Monoclinic SeVO4F from first principles

The starting structure is that of FeSO4F (C2/c), with Fe replaced by V, and S replaced by Se.

VASP relaxed the atoms and the lattice in PBE+U, with PBE PAW potentials (O, F, V_pv, Se), a 520 eV cutoff, Gaussian smearing of 0.05 eV, U = 3.25 eV on V d and 5×5×4 k-points along the computed cell's own vectors. r2SCAN was run once at that geometry, with no U, from the same starting spins. The spins are collinear and spin–orbit coupling is left out, so no moment has an orbital part. An atom's moment is the part within a sphere round it, so the atoms' moments needn't add up to the cell's. In a test, such moments on V to Ni lay typically 0.2 to 0.4 μB from measured ordered moments. In a test, a search of spin orders like the one below ended with antiparallel spins for three in four known antiferromagnets, and with parallel ones for seven in eight ferromagnets.

Computing times, on virtual CPUs of a shared Intel Xeon server
Method | k-points | Work | Runs | Total CPU time
PBE+U (VASP) | 5×5×4 | 1 cell of 14 atoms, relaxed | 7 | 10 h
r2SCAN (VASP) | 5×5×4 | 1 cell of 14 atoms, fixed geometry | 1 | 62 min
A total includes any relaxation, mostly from another method's geometry, and further runs for band edges, spin states, other properties or references, whose cells and meshes can differ.

The PBE+U formation energy is against the pure elements, each relaxed by the same method but with no U on V. It includes the fitted corrections of Wang et al. (2021) that the Materials Project uses: −0.687 eV for each O, −0.462 eV for each F and −1.700 eV for each V. In a test on known compounds, such values lay typically 0.05 eV per atom from measured enthalpies, and over 0.18 in one case of ten. It doesn't show whether the crystal is stable against other compounds.

Property | Method and value
Net spin moment of the 14-atom cell | PBE+U gives 4.00 μB, r2SCAN gives 4.00 μB
Formation energy | PBE+U gives −1.865 eV/atom
Volume | PBE+U gives 13.79 Å³ per atom

In PBE+U the state given has parallel spins, and a gap at the computed k-points. Its spins started with sizes of 3 μB on V. The crystal was first relaxed from a start with parallel spins, and two other patterns of signs were then tried at that geometry. The first state is the one given. The nearest other had antiparallel spins that cancel, and lay within 1 meV per atom of V of it, above or below. So small a difference leaves the true order open. The relaxation kept the symmetry of the atoms and their starting spins. Any distortions of under 0.02 Å were then averaged out.

The crystal is monoclinic, C2/c (No. 15), with a = 7.653 Å, b = 7.647 Å, c = 7.587 Å, β = 119.6°. These and the sites are of the conventional cell, and the computed one has 14 atoms.

Element | Site | Position | Spin moment in PBE+U (μB) | Spin moment in r2SCAN (μB)
O | 8f | 0.3258, 0.4882, 0.0562 | 0.01 | 0.02
O | 8f | 0.3862, 0.2332, 0.3330 | −0.01 | −0.02
F | 4e | 0, 0.3164, 1/4 | 0.00 | 0.00
V | 4d | 1/4, 3/4, 0 | 1.88 | 1.84
Se | 4e | 0, 0.1285, 3/4 | 0.02 | 0.03